Relaxed structures: Mn2SSe

In Mn2SSe, one Se atom in 7 was replaced by P or Br. All runs used one cell of 28 atoms, in which the atoms and the lattice relaxed.

P substituting for Se in Mn2SSe (R-3m), 1 in 7, spin-polarized, relaxed in PBEsol (GPAW):
{"group": "R-3", "cell": {"a": 9.599, "c": 17.493}, "sites": [["Mn", "6c", 0, 0, 0.2335], ["Mn", "18f", 0.0352, 0.2149, 0.9185], ["Mn", "18f", 0.0567, 0.2446, 0.4276], ["P", "3a", 0, 0, 0], ["S", "3b", 0, 0, 0.5], ["S", "18f", 0.0386, 0.2374, 0.165], ["Se", "18f", 0.0471, 0.2331, 0.6674]]}

Br substituting for Se in Mn2SSe (R-3m), 1 in 7, spin-polarized, relaxed in PBEsol (GPAW):
{"group": "R-3", "cell": {"a": 9.642, "c": 17.774}, "sites": [["Br", "3b", 0, 0, 0.5], ["Mn", "6c", 0, 0, 0.2498], ["Mn", "18f", 0.0454, 0.8075, 0.9265], ["Mn", "18f", 0.0574, 0.7968, 0.4035], ["S", "3a", 0, 0, 0], ["S", "18f", 0.0511, 0.8192, 0.6636], ["Se", "18f", 0.048, 0.8055, 0.1654]]}
